Relaxed structures: ZrTiSn

In ZrTiSn, every Ti atom was replaced by V, Hf or Ta. Each began in the structure of ZrTiSn, and the atoms and the lattice relaxed within its symmetry.

ZrTiSn (P4/nmm), relaxed in optB88-vdW (VASP):
{"group": "P4/nmm", "origin": 2, "cell": {"a": 4.017, "c": 7.788}, "sites": [["Sn", "2c", 0.25, 0.25, 0.2628], ["Ti", "2a", 0.25, 0.75, 0], ["Zr", "2c", 0.25, 0.25, 0.6444]]}

ZrVSn (P4/nmm), relaxed in optB88-vdW (VASP):
{"group": "P4/nmm", "origin": 2, "cell": {"a": 3.893, "c": 7.76}, "sites": [["Sn", "2c", 0.25, 0.25, 0.2494], ["V", "2a", 0.25, 0.75, 0], ["Zr", "2c", 0.25, 0.25, 0.634]]}

ZrHfSn (P4/nmm), relaxed in PBEsol (our DFT code):
{"group": "P4/nmm", "origin": 2, "cell": {"a": 4.083, "c": 7.92}, "sites": [["Hf", "2a", 0.25, 0.75, 0], ["Sn", "2c", 0.25, 0.25, 0.2762], ["Zr", "2c", 0.25, 0.25, 0.6458]]}

ZrHfSn (P4/nmm), relaxed in optB88-vdW (VASP):
{"group": "P4/nmm", "origin": 2, "cell": {"a": 4.133, "c": 7.973}, "sites": [["Hf", "2a", 0.25, 0.75, 0], ["Sn", "2c", 0.25, 0.25, 0.2779], ["Zr", "2c", 0.25, 0.25, 0.6483]]}

ZrTaSn (P4/nmm), relaxed in PBEsol (our DFT code):
{"group": "P4/nmm", "origin": 2, "cell": {"a": 3.975, "c": 7.828}, "sites": [["Sn", "2c", 0.25, 0.25, 0.2669], ["Ta", "2a", 0.25, 0.75, 0], ["Zr", "2c", 0.25, 0.25, 0.6406]]}

ZrTaSn (P4/nmm), relaxed in optB88-vdW (VASP):
{"group": "P4/nmm", "origin": 2, "cell": {"a": 4.016, "c": 7.908}, "sites": [["Sn", "2c", 0.25, 0.25, 0.2676], ["Ta", "2a", 0.25, 0.75, 0], ["Zr", "2c", 0.25, 0.25, 0.6403]]}

ZrVSn (P4/nmm), held on the lattice of ZrTiSn, relaxed in r2SCAN (our DFT code):
{"group": "P4/nmm", "origin": 2, "cell": {"a": 4.027, "c": 7.754}, "sites": [["Sn", "2c", 0.25, 0.25, 0.2492], ["V", "2a", 0.25, 0.75, 0], ["Zr", "2c", 0.25, 0.25, 0.6427]]}

ZrVSn (P4/nmm), held on the lattice of ZrTiSn, relaxed in PBEsol (our DFT code):
{"group": "P4/nmm", "origin": 2, "cell": {"a": 3.971, "c": 7.732}, "sites": [["Sn", "2c", 0.25, 0.25, 0.2495], ["V", "2a", 0.25, 0.75, 0], ["Zr", "2c", 0.25, 0.25, 0.6403]]}

ZrVSn (P4/nmm), held on the lattice of ZrTiSn, relaxed in optB88-vdW (VASP):
{"group": "P4/nmm", "origin": 2, "cell": {"a": 4.017, "c": 7.788}, "sites": [["Sn", "2c", 0.25, 0.25, 0.25], ["V", "2a", 0.25, 0.75, 0], ["Zr", "2c", 0.25, 0.25, 0.6403]]}
